Tetragonal NaLi2MoO4 from first principles

NaLi2MoO4 was derived from NaLi2CrO4 (I-42m) by replacing Cr by Mo, then rearranging the Li and Mo atoms into a pattern of space group P-42c.

VASP relaxed the cell in r2SCAN, with PBE PAW potentials (Li_sv, O, Na_pv, Mo_sv), a 520 eV cutoff, Gaussian smearing of 0.1 eV. That geometry also served for the hybrid HSE06 (VASP).

Computing times, on virtual CPUs of a shared Intel Xeon server
Method | k-points | One run
r2SCAN (VASP) | 6×6×5 | not given
LAK (VASP) | 6×6×5 | not given
HSE06 (VASP) | 4×4×3 | not given
PBEsol+DMFT (w2dynamics) | 8×8×4 | 28 min on 8 CPUs
One run is the wall time to compute the 16-atom cell from scratch, at fixed geometry with those k-points, plus any analysis of its bands, orbitals and charges, which differs between methods. DMFT's k-points and times are for primitive cells, which can have fewer atoms, and one run covers its bands and all the iterations of its loop.

The cell's proportions changed by 35% as it relaxed. Bulk NaLi2MoO4 (P-42c order) was computed with parallel spins. At its relaxed geometry under PBEsol, one antiparallel start ends within 15 meV per magnetic atom, so the true order is left open.

The crystal is tetragonal (P-42c). Its primitive cell in extended XYZ format, in Å:
16
Lattice="0 4.8433 0 4.8433 0 0 0 0 -8.431" pbc="T T T"
Li 2.422 0 -6.323
Li 2.422 0 -2.108
Li 0 0 -4.216
Li 2.422 2.422 0
Mo 0 2.422 -2.108
Mo 0 2.422 -6.323
O 1.019 3.689 -5.463
O 3.576 1.403 -1.247
O 1.267 1.403 -7.184
O 3.825 3.689 -2.968
O 3.825 1.155 -5.463
O 1.267 3.44 -1.247
O 1.019 1.155 -2.968
O 3.576 3.44 -7.184
Na 0 0 0
Na 2.422 2.422 -4.216

At 0 K, the machine-learned potential CHGNet 0.3.0 finds it unstable against strain. In r2SCAN another ordering, of space group I-42m, lies 28 meV/atom lower.

Band gap (eV): r2SCAN gives 0.89, HSE06 gives 2.15
Formation energy (eV/atom): r2SCAN gives −2.132
Spin moment per atom (μB): r2SCAN gives 0.12, HSE06 gives 0.12
Volume per atom (Å³): r2SCAN gives 12.36

In r2SCAN the valence edge is mainly Mo d and O p. PBEsol in the program VASP disagrees on the band gap, giving 0.25 eV. The Bethe-Salpeter method HSE06+BSE in the program VASP has no result, as its attraction between an electron and a hole came out nearly as large as the gap, or larger. Dynamical mean-field theory (PBEsol+DMFT in w2dynamics; U = 3.7 eV and J = 0.53 eV on Mo d; a static U of 8 eV on O p) describes the paramagnet at 600 K. Such results depend on U and J, and a gap is typically 0.6 eV off. The paramagnet is an insulator, whose states are 66% Mo d just below the gap and 66% just above. It has a gap of about 0.4 eV and unscreened d moments of up to 0.8 μB.